Relaxed structures: TaNb4N5

In TaNb4N5, every N atom was replaced by C or P. Each began in the structure of TaNb4N5, and the atoms and the lattice relaxed within its symmetry.

TaNb4C5 (C2/m), held on the lattice of TaNb4N5, relaxed in PBEsol (Quantum ESPRESSO):
{"group": "C2/m", "cell": {"a": 10.333, "b": 3.057, "c": 7.634, "beta": 119.13}, "sites": [["C", "2b", 0, 0.5, 0], ["C", "4i", 0.0994, 0, 0.4012], ["C", "4i", 0.1989, 0.5, 0.7982], ["Nb", "4i", 0.1009, 0, 0.9019], ["Nb", "4i", 0.1982, 0.5, 0.2983], ["Ta", "2d", 0, 0.5, 0.5]]}
